Relaxed structures: CsRbPdF4

In CsRbPdF4, every F atom was replaced by H or Cl. Each began in the structure of CsRbPdF4, and the atoms and the lattice relaxed within its symmetry.

CsRbPdF4 (Pmmm), relaxed in HSE06 (our DFT code):
{"group": "Pmmm", "cell": {"a": 3.88, "b": 6.344, "c": 6.72}, "sites": [["Cs", "1d", 0.5, 0, 0.5], ["F", "4u", 0, 0.2206, 0.205], ["Pd", "1a", 0, 0, 0], ["Rb", "1f", 0.5, 0.5, 0]]}

CsRbPdF4 (Pmmm), relaxed in PBEsol (VASP):
{"group": "Pmmm", "cell": {"a": 3.807, "b": 6.214, "c": 6.551}, "sites": [["Cs", "1d", 0.5, 0, 0.5], ["F", "4u", 0, 0.226, 0.21], ["Pd", "1a", 0, 0, 0], ["Rb", "1f", 0.5, 0.5, 0]]}

CsRbPdF4 (Pmmm), relaxed in r2SCAN (our DFT code):
{"group": "Pmmm", "cell": {"a": 3.822, "b": 6.247, "c": 6.647}, "sites": [["Cs", "1d", 0.5, 0, 0.5], ["F", "4u", 0, 0.2253, 0.2077], ["Pd", "1a", 0, 0, 0], ["Rb", "1f", 0.5, 0.5, 0]]}

CsRbPdF4 (Pmmm), relaxed in WC (GPAW):
{"group": "Pmmm", "cell": {"a": 3.815, "b": 6.241, "c": 6.565}, "sites": [["Cs", "1d", 0.5, 0, 0.5], ["F", "4u", 0, 0.2259, 0.2104], ["Pd", "1a", 0, 0, 0], ["Rb", "1f", 0.5, 0.5, 0]]}

CsRbPdF4 (Pmmm), relaxed in N12 (VASP):
{"group": "Pmmm", "cell": {"a": 3.841, "b": 6.277, "c": 6.641}, "sites": [["Cs", "1d", 0.5, 0, 0.5], ["F", "4u", 0, 0.2231, 0.2071], ["Pd", "1a", 0, 0, 0], ["Rb", "1f", 0.5, 0.5, 0]]}

CsRbPdF4 (Pmmm), relaxed in r2SCAN+SOC (our DFT code):
{"group": "Pmmm", "cell": {"a": 3.821, "b": 6.249, "c": 6.649}, "sites": [["Cs", "1d", 0.5, 0, 0.5], ["F", "4u", 0, 0.2253, 0.2077], ["Pd", "1a", 0, 0, 0], ["Rb", "1f", 0.5, 0.5, 0]]}

CsRbPdF4 (Pmmm), relaxed in LC-ωPBE (our DFT code):
{"group": "Pmmm", "cell": {"a": 3.86, "b": 6.373, "c": 6.734}, "sites": [["Cs", "1d", 0.5, 0, 0.5], ["F", "4u", 0, 0.2194, 0.2045], ["Pd", "1a", 0, 0, 0], ["Rb", "1f", 0.5, 0.5, 0]]}

CsRbPdH4 (Pmmm), relaxed in PBEsol (VASP):
{"group": "Pmmm", "cell": {"a": 4.179, "b": 5.816, "c": 6.264}, "sites": [["Cs", "1d", 0.5, 0, 0.5], ["H", "4u", 0, 0.2007, 0.1866], ["Pd", "1a", 0, 0, 0], ["Rb", "1f", 0.5, 0.5, 0]]}

CsRbPdH4 (Pmmm), relaxed in r2SCAN (our DFT code):
{"group": "Pmmm", "cell": {"a": 4.238, "b": 5.876, "c": 6.367}, "sites": [["Cs", "1d", 0.5, 0, 0.5], ["H", "4u", 0, 0.1989, 0.1835], ["Pd", "1a", 0, 0, 0], ["Rb", "1f", 0.5, 0.5, 0]]}

CsRbPdH4 (Pmmm), relaxed in WC (GPAW):
{"group": "Pmmm", "cell": {"a": 4.177, "b": 5.832, "c": 6.272}, "sites": [["Cs", "1d", 0.5, 0, 0.5], ["H", "4u", 0, 0.1998, 0.1861], ["Pd", "1a", 0, 0, 0], ["Rb", "1f", 0.5, 0.5, 0]]}

CsRbPdH4 (Pmmm), relaxed in N12 (VASP):
{"group": "Pmmm", "cell": {"a": 4.217, "b": 5.907, "c": 6.364}, "sites": [["Cs", "1d", 0.5, 0, 0.5], ["H", "4u", 0, 0.1968, 0.1827], ["Pd", "1a", 0, 0, 0], ["Rb", "1f", 0.5, 0.5, 0]]}

CsRbPdH4 (Pmmm), relaxed in r2SCAN+SOC (our DFT code):
{"group": "Pmmm", "cell": {"a": 4.238, "b": 5.876, "c": 6.365}, "sites": [["Cs", "1d", 0.5, 0, 0.5], ["H", "4u", 0, 0.1989, 0.1836], ["Pd", "1a", 0, 0, 0], ["Rb", "1f", 0.5, 0.5, 0]]}

CsRbPdH4 (Pmmm), relaxed in LC-ωPBE (our DFT code):
{"group": "Pmmm", "cell": {"a": 4.214, "b": 5.938, "c": 6.393}, "sites": [["Cs", "1d", 0.5, 0, 0.5], ["H", "4u", 0, 0.1966, 0.1824], ["Pd", "1a", 0, 0, 0], ["Rb", "1f", 0.5, 0.5, 0]]}

CsRbPdCl4 (Pmmm), relaxed in PBEsol (VASP):
{"group": "Pmmm", "cell": {"a": 4.456, "b": 7.112, "c": 7.476}, "sites": [["Cl", "4u", 0, 0.2294, 0.2159], ["Cs", "1d", 0.5, 0, 0.5], ["Pd", "1a", 0, 0, 0], ["Rb", "1f", 0.5, 0.5, 0]]}

CsRbPdCl4 (Pmmm), relaxed in r2SCAN (our DFT code):
{"group": "Pmmm", "cell": {"a": 4.469, "b": 7.22, "c": 7.636}, "sites": [["Cl", "4u", 0, 0.2287, 0.2139], ["Cs", "1d", 0.5, 0, 0.5], ["Pd", "1a", 0, 0, 0], ["Rb", "1f", 0.5, 0.5, 0]]}

CsRbPdCl4 (Pmmm), relaxed in WC (GPAW):
{"group": "Pmmm", "cell": {"a": 4.46, "b": 7.144, "c": 7.493}, "sites": [["Cl", "4u", 0, 0.2292, 0.2162], ["Cs", "1d", 0.5, 0, 0.5], ["Pd", "1a", 0, 0, 0], ["Rb", "1f", 0.5, 0.5, 0]]}

CsRbPdCl4 (Pmmm), relaxed in N12 (VASP):
{"group": "Pmmm", "cell": {"a": 4.527, "b": 7.245, "c": 7.623}, "sites": [["Cl", "4u", 0, 0.2255, 0.2122], ["Cs", "1d", 0.5, 0, 0.5], ["Pd", "1a", 0, 0, 0], ["Rb", "1f", 0.5, 0.5, 0]]}

CsRbPdCl4 (Pmmm), relaxed in r2SCAN+SOC (our DFT code):
{"group": "Pmmm", "cell": {"a": 4.468, "b": 7.22, "c": 7.637}, "sites": [["Cl", "4u", 0, 0.2288, 0.2139], ["Cs", "1d", 0.5, 0, 0.5], ["Pd", "1a", 0, 0, 0], ["Rb", "1f", 0.5, 0.5, 0]]}

CsRbPdCl4 (Pmmm), relaxed in LC-ωPBE (our DFT code):
{"group": "Pmmm", "cell": {"a": 4.484, "b": 7.296, "c": 7.676}, "sites": [["Cl", "4u", 0, 0.224, 0.2109], ["Cs", "1d", 0.5, 0, 0.5], ["Pd", "1a", 0, 0, 0], ["Rb", "1f", 0.5, 0.5, 0]]}
